Relaxed structures: WMo2

Biaxial strain was applied to WMo2 in the (010) plane. Positive strain is tensile. Indices refer to the conventional cell of the ordered crystal (P-1). On the cubic axes of the simpler crystal in which Mo and W aren't told apart, (010) is of the type {321}. The atoms and the rest of the lattice relaxed, so that the only stress is the imposed one.

WMo2 (P-1), relaxed in r2SCAN+SOC:
{"group": "P-1", "cell": {"a": 2.74, "b": 5.233, "c": 6.873, "alpha": 77.99, "beta": 82.34, "gamma": 79.93}, "sites": [["Mo", "2i", 0.252, 0.2498, 0.5], ["Mo", "2i", 0.4177, 0.4166, 0.8332], ["W", "2i", 0.0846, 0.0831, 0.1668]]}

WMo2 (P-1), relaxed in HISS:
{"group": "P-1", "cell": {"a": 2.717, "b": 5.203, "c": 6.85, "alpha": 77.96, "beta": 82.3, "gamma": 79.97}, "sites": [["Mo", "2i", 0.2527, 0.2502, 0.4999], ["Mo", "2i", 0.4182, 0.4167, 0.8329], ["W", "2i", 0.0851, 0.0833, 0.1672]]}

WMo2 (P-1), relaxed in HSE06:
{"group": "P-1", "cell": {"a": 2.72, "b": 5.215, "c": 6.862, "alpha": 78.05, "beta": 82.39, "gamma": 79.96}, "sites": [["Mo", "2i", 0.2522, 0.2501, 0.4999], ["Mo", "2i", 0.4178, 0.4167, 0.8329], ["W", "2i", 0.0847, 0.0833, 0.1672]]}

WMo2 (P-1), -3% biaxial strain in the (010) plane, relaxed in r2SCAN:
{"group": "P-1", "cell": {"a": 2.658, "b": 5.359, "c": 6.664, "alpha": 78.48, "beta": 82.35, "gamma": 81.0}, "sites": [["Mo", "2i", 0.2529, 0.2501, 0.5001], ["Mo", "2i", 0.4181, 0.4167, 0.8332], ["W", "2i", 0.0852, 0.0833, 0.167]]}

WMo2 (P-1), -3% biaxial strain in the (010) plane, relaxed in PBEsol:
{"group": "P-1", "cell": {"a": 2.64, "b": 5.33, "c": 6.628, "alpha": 78.49, "beta": 82.35, "gamma": 80.9}, "sites": [["Mo", "2i", 0.2527, 0.2503, 0.5001], ["Mo", "2i", 0.418, 0.4168, 0.833], ["W", "2i", 0.085, 0.0834, 0.1672]]}

WMo2 (P-1), -3% biaxial strain in the (010) plane, relaxed in HISS:
{"group": "P-1", "cell": {"a": 2.636, "b": 5.325, "c": 6.644, "alpha": 78.41, "beta": 82.3, "gamma": 80.98}, "sites": [["Mo", "2i", 0.2537, 0.2504, 0.5001], ["Mo", "2i", 0.4186, 0.4169, 0.8329], ["W", "2i", 0.0857, 0.0834, 0.1674]]}

WMo2 (P-1), -1.5% biaxial strain in the (010) plane, relaxed in r2SCAN:
{"group": "P-1", "cell": {"a": 2.699, "b": 5.291, "c": 6.767, "alpha": 78.26, "beta": 82.35, "gamma": 80.44}, "sites": [["Mo", "2i", 0.2521, 0.25, 0.5], ["Mo", "2i", 0.4178, 0.4166, 0.8332], ["W", "2i", 0.0847, 0.0833, 0.167]]}

WMo2 (P-1), -1.5% biaxial strain in the (010) plane, relaxed in PBEsol:
{"group": "P-1", "cell": {"a": 2.681, "b": 5.263, "c": 6.731, "alpha": 78.26, "beta": 82.35, "gamma": 80.4}, "sites": [["Mo", "2i", 0.252, 0.2502, 0.5], ["Mo", "2i", 0.4177, 0.4167, 0.833], ["W", "2i", 0.0846, 0.0833, 0.1671]]}

WMo2 (P-1), -1.5% biaxial strain in the (010) plane, relaxed in HISS:
{"group": "P-1", "cell": {"a": 2.676, "b": 5.261, "c": 6.747, "alpha": 78.23, "beta": 82.3, "gamma": 80.47}, "sites": [["Mo", "2i", 0.2532, 0.2503, 0.4999], ["Mo", "2i", 0.4184, 0.4168, 0.8329], ["W", "2i", 0.0853, 0.0833, 0.1673]]}

WMo2 (P-1), +1.5% biaxial strain in the (010) plane, relaxed in r2SCAN:
{"group": "P-1", "cell": {"a": 2.782, "b": 5.182, "c": 6.973, "alpha": 77.65, "beta": 82.35, "gamma": 79.5}, "sites": [["Mo", "2i", 0.2512, 0.2497, 0.5], ["Mo", "2i", 0.4174, 0.4165, 0.8333], ["W", "2i", 0.0841, 0.0831, 0.1668]]}

WMo2 (P-1), +1.5% biaxial strain in the (010) plane, relaxed in PBEsol:
{"group": "P-1", "cell": {"a": 2.763, "b": 5.149, "c": 6.936, "alpha": 77.62, "beta": 82.35, "gamma": 79.5}, "sites": [["Mo", "2i", 0.251, 0.2499, 0.4999], ["Mo", "2i", 0.4173, 0.4166, 0.8331], ["W", "2i", 0.084, 0.0832, 0.167]]}

WMo2 (P-1), +1.5% biaxial strain in the (010) plane, relaxed in HISS:
{"group": "P-1", "cell": {"a": 2.758, "b": 5.157, "c": 6.952, "alpha": 77.6, "beta": 82.3, "gamma": 79.57}, "sites": [["Mo", "2i", 0.2523, 0.25, 0.4998], ["Mo", "2i", 0.418, 0.4166, 0.8329], ["W", "2i", 0.0849, 0.0832, 0.1672]]}

WMo2 (P-1), +3% biaxial strain in the (010) plane, relaxed in r2SCAN:
{"group": "P-1", "cell": {"a": 2.823, "b": 5.133, "c": 7.076, "alpha": 77.17, "beta": 82.35, "gamma": 79.18}, "sites": [["Mo", "2i", 0.2508, 0.2496, 0.5], ["Mo", "2i", 0.4172, 0.4164, 0.8334], ["W", "2i", 0.0839, 0.083, 0.1667]]}

WMo2 (P-1), +3% biaxial strain in the (010) plane, relaxed in PBEsol:
{"group": "P-1", "cell": {"a": 2.804, "b": 5.098, "c": 7.038, "alpha": 77.17, "beta": 82.35, "gamma": 79.18}, "sites": [["Mo", "2i", 0.2507, 0.2497, 0.4999], ["Mo", "2i", 0.4172, 0.4165, 0.8331], ["W", "2i", 0.0838, 0.0831, 0.1669]]}

WMo2 (P-1), +3% biaxial strain in the (010) plane, relaxed in r2SCAN+SOC:
{"group": "P-1", "cell": {"a": 2.822, "b": 5.134, "c": 7.079, "alpha": 77.18, "beta": 82.34, "gamma": 79.19}, "sites": [["Mo", "2i", 0.2512, 0.2495, 0.5], ["Mo", "2i", 0.4173, 0.4165, 0.8334], ["W", "2i", 0.0841, 0.083, 0.1667]]}

WMo2 (P-1), +3% biaxial strain in the (010) plane, relaxed in HISS:
{"group": "P-1", "cell": {"a": 2.799, "b": 5.112, "c": 7.055, "alpha": 77.17, "beta": 82.3, "gamma": 79.24}, "sites": [["Mo", "2i", 0.2517, 0.25, 0.4998], ["Mo", "2i", 0.4176, 0.4165, 0.833], ["W", "2i", 0.0846, 0.0833, 0.1671]]}

WMo2 (P-1), +3% biaxial strain in the (010) plane, relaxed in HSE06:
{"group": "P-1", "cell": {"a": 2.802, "b": 5.118, "c": 7.067, "alpha": 77.22, "beta": 82.4, "gamma": 79.22}, "sites": [["Mo", "2i", 0.2513, 0.2499, 0.4999], ["Mo", "2i", 0.4174, 0.4165, 0.8331], ["W", "2i", 0.0843, 0.0832, 0.167]]}

WMo2 (P-1), +3% biaxial strain in the (010) plane, other dimensions held, relaxed in r2SCAN:
{"group": "P-1", "cell": {"a": 2.823, "b": 5.244, "c": 7.076, "alpha": 77.66, "beta": 82.35, "gamma": 79.64}, "sites": [["Mo", "2i", 0.2511, 0.2494, 0.5], ["Mo", "2i", 0.4173, 0.4163, 0.8335], ["W", "2i", 0.0842, 0.083, 0.1666]]}

WMo2 (P-1), +3% biaxial strain in the (010) plane, other dimensions held, relaxed in PBEsol:
{"group": "P-1", "cell": {"a": 2.804, "b": 5.214, "c": 7.038, "alpha": 77.65, "beta": 82.35, "gamma": 79.62}, "sites": [["Mo", "2i", 0.251, 0.2496, 0.4999], ["Mo", "2i", 0.4172, 0.4164, 0.8333], ["W", "2i", 0.084, 0.0831, 0.1668]]}

WMo2 (P-1), +3% biaxial strain in the (010) plane, other dimensions held, relaxed in HISS:
{"group": "P-1", "cell": {"a": 2.799, "b": 5.213, "c": 7.055, "alpha": 77.62, "beta": 82.3, "gamma": 79.68}, "sites": [["Mo", "2i", 0.2523, 0.2498, 0.4998], ["Mo", "2i", 0.4179, 0.4164, 0.833], ["W", "2i", 0.0849, 0.0832, 0.1671]]}
